Orthorhombic HfNbTiO6 from first principles

This crystal was built from HfZrTiO6 (Imm2; itself made from HfO2 by substitution) by replacing Zr by Nb.

How was it computed?
PBE: plane-wave DFT (our DFT code), gave the structure
MACE-MPA-0: machine-learned potential, relaxed for itself

Computing times, on virtual CPUs of a shared Intel Xeon (Granite Rapids) server
Method | k-points | One run
PBE (our DFT code) | 9×9×9 | 72 s on 6 CPUs
MACE-MPA-0 | n/a | under 1 s on 1 CPU
One run is the wall time to compute the 9-atom cell from scratch, at fixed geometry with those k-points, plus any analysis of its bands, orbitals and charges, which differs between methods.

A machine-learned potential finds that this structure, once disturbed, distorts and gains at least 114 meV per atom. The density of states is a broadened average over interpolated bands, and can be 20% or more from the value at the Fermi level itself. PBE often misses the gap of magnetic compounds like this one. The spins were started parallel, and another order may lie lower.

Where are the atoms?
The crystal is orthorhombic (Imm2). Its primitive cell in extended XYZ format, in Å:
9
Lattice="-3.5387 0 0 0 4.9787 0 1.7694 -2.4893 -5.2762" pbc="T T T"
O 0 1.214 -5.273
O 0 -1.214 -5.273
O -1.769 -1.228 -3.478
O -1.769 1.228 -3.478
O 0 1.268 -1.783
O 0 3.711 -1.783
Ti 0 0 -3.529
Nb -1.769 2.489 -1.804
Hf -1.769 2.489 -5.255

What does the calculation predict?
Formation energy (eV/atom): PBE gives −2.812
Spin moment per atom (μB): PBE gives 0.11
Volume per atom (Å³): PBE gives 10.33, MACE-MPA-0 gives 10.40
Density of states at E_F (states/eV per atom): PBE gives 0.55

It has no band gap in PBE, and the states at the Fermi level are mainly Ti d and Nb d. In VASP, PBE converged to another spin state.

What is known of its stability?
At 0 K, MACE-MPA-0 finds it unstable, with imaginary vibration at the zone centre (down to 104i cm⁻¹).